Computed properties of KYIn2I5Cl (P1)

KYIn2I5Cl was built from KYIn2Cl6 (R3) by replacing 83.3% of the Cl by I in an ordered pattern.

The geometry is from HSE06 (420 eV cutoff). Values from r2SCAN and the machine-learned potential PET-OMAD-S follow a separate relaxation.

Computing times, on virtual CPUs of a shared AMD EPYC server
Method | k-points | One run
HSE06 | 2×2×2 | 2.1 min on 1 CPU
r2SCAN | 4×4×4 | 2.2 min on 2 CPUs
PET-OMAD-S | n/a | under 1 s on 1 CPU
One run is the wall time to compute the 10-atom cell from scratch, at fixed geometry with those k-points, plus any analysis of its bands, orbitals and charges, which differs between methods. Semilocal runs correct the energies, forces and stresses of HSE06 for a coarse k-mesh, and a single run's time leaves them out.

Spin-orbit coupling is left out of the properties listed below, though the crystal holds I. The formation energy's elemental references include the I2 molecule. The HSE06 k-mesh is coarse, which can put its gap about 0.05 eV off.

Band gap (eV): HSE06 gives 3.48, r2SCAN gives 3.00
Formation energy (eV/atom): HSE06 gives −1.349, r2SCAN gives −1.430, PET-OMAD-S gives −1.235
Volume per atom (Å³): HSE06 gives 45.71, r2SCAN gives 44.49, PET-OMAD-S gives 42.13
Bulk modulus (GPa): PET-OMAD-S gives 11

In HSE06 the gap is indirect.

At 0 K, HSE06 finds no imaginary vibration at the zone centre.

The crystal is triclinic (P1). Its primitive cell in extended XYZ format, in Å:
10
Lattice="4.2643 2.5061 7.4105 -4.1919 2.6526 7.3147 0.1623 -4.807 7.2424" pbc="T T T"
I -0.851 -2.269 9.658
I -1.502 2.083 9.539
I 2.568 0.496 9.672
I 1.368 -1.81 13.203
I 1.089 2.387 13.094
Cl -2.029 0.062 12.912
K -3.893 -1.905 14.435
Y 0.005 0.149 11.311
In 0.19 0.313 15.622
In 0.087 -0.069 4.46

K has 1 Cl at 3.11 and 5 I at 3.47 to 3.76 Å; Y has 1 Cl at 2.59 and 5 I at 3.03 to 3.06 Å; In has 1 Cl at 3.46 to 3.51 and 5 I at 3.39 to 3.63 Å.